Relaxed structures: CsTlAs2F12

Biaxial strain was applied to CsTlAs2F12 in the (001) plane. Positive strain is tensile. Indices refer to the conventional cell of the ordered crystal (P-1). The atoms and the rest of the lattice relaxed, so that the only stress is the imposed one.

CsTlAs2F12 (P-1), -1.2% biaxial strain in the (001) plane, relaxed in PBE (VASP):
{"group": "P-1", "cell": {"a": 5.197, "b": 5.204, "c": 10.652, "alpha": 96.67, "beta": 96.84, "gamma": 97.09}, "sites": [["As", "2i", 0.0082, 0.0062, 0.2589], ["Cs", "1e", 0.5, 0.5, 0], ["F", "2i", 0.0729, 0.7291, 0.6392], ["F", "2i", 0.0899, 0.7435, 0.1561], ["F", "2i", 0.1966, 0.9115, 0.8722], ["F", "2i", 0.2154, 0.9246, 0.3891], ["F", "2i", 0.2598, 0.2041, 0.7043], ["F", "2i", 0.2767, 0.2173, 0.222], ["Tl", "1h", 0.5, 0.5, 0.5]]}

CsTlAs2F12 (P-1), -2.4% biaxial strain in the (001) plane, relaxed in PBE (VASP):
{"group": "P-1", "cell": {"a": 5.134, "b": 5.141, "c": 10.76, "alpha": 96.56, "beta": 96.45, "gamma": 97.09}, "sites": [["As", "2i", 0.0075, 0.0061, 0.259], ["Cs", "1e", 0.5, 0.5, 0], ["F", "2i", 0.0764, 0.7264, 0.6404], ["F", "2i", 0.0916, 0.7405, 0.1574], ["F", "2i", 0.1929, 0.9071, 0.8716], ["F", "2i", 0.2102, 0.9199, 0.3888], ["F", "2i", 0.2677, 0.2051, 0.7067], ["F", "2i", 0.2829, 0.2182, 0.2245], ["Tl", "1h", 0.5, 0.5, 0.5]]}

CsTlAs2F12 (P-1), -3.6% biaxial strain in the (001) plane, relaxed in PBE (VASP):
{"group": "P-1", "cell": {"a": 5.071, "b": 5.078, "c": 10.872, "alpha": 96.39, "beta": 96.05, "gamma": 97.09}, "sites": [["As", "2i", 0.0068, 0.0058, 0.2591], ["Cs", "1e", 0.5, 0.5, 0], ["F", "2i", 0.079, 0.7231, 0.6419], ["F", "2i", 0.0929, 0.7364, 0.1593], ["F", "2i", 0.1889, 0.9032, 0.8711], ["F", "2i", 0.2049, 0.9152, 0.3886], ["F", "2i", 0.2757, 0.2052, 0.7084], ["F", "2i", 0.2895, 0.2177, 0.2265], ["Tl", "1h", 0.5, 0.5, 0.5]]}

CsTlAs2F12 (P-1), -3.6% biaxial strain in the (001) plane, other dimensions held, relaxed in PBE (VASP):
{"group": "P-1", "cell": {"a": 5.071, "b": 5.078, "c": 10.529, "alpha": 96.5, "beta": 96.94, "gamma": 97.09}, "sites": [["As", "2i", 0.0086, 0.0045, 0.2588], ["Cs", "1e", 0.5, 0.5, 0], ["F", "2i", 0.0721, 0.7137, 0.6452], ["F", "2i", 0.0895, 0.7243, 0.1619], ["F", "2i", 0.1831, 0.9116, 0.88], ["F", "2i", 0.2032, 0.9213, 0.3966], ["F", "2i", 0.2791, 0.1961, 0.707], ["F", "2i", 0.2967, 0.2057, 0.2244], ["Tl", "1h", 0.5, 0.5, 0.5]]}
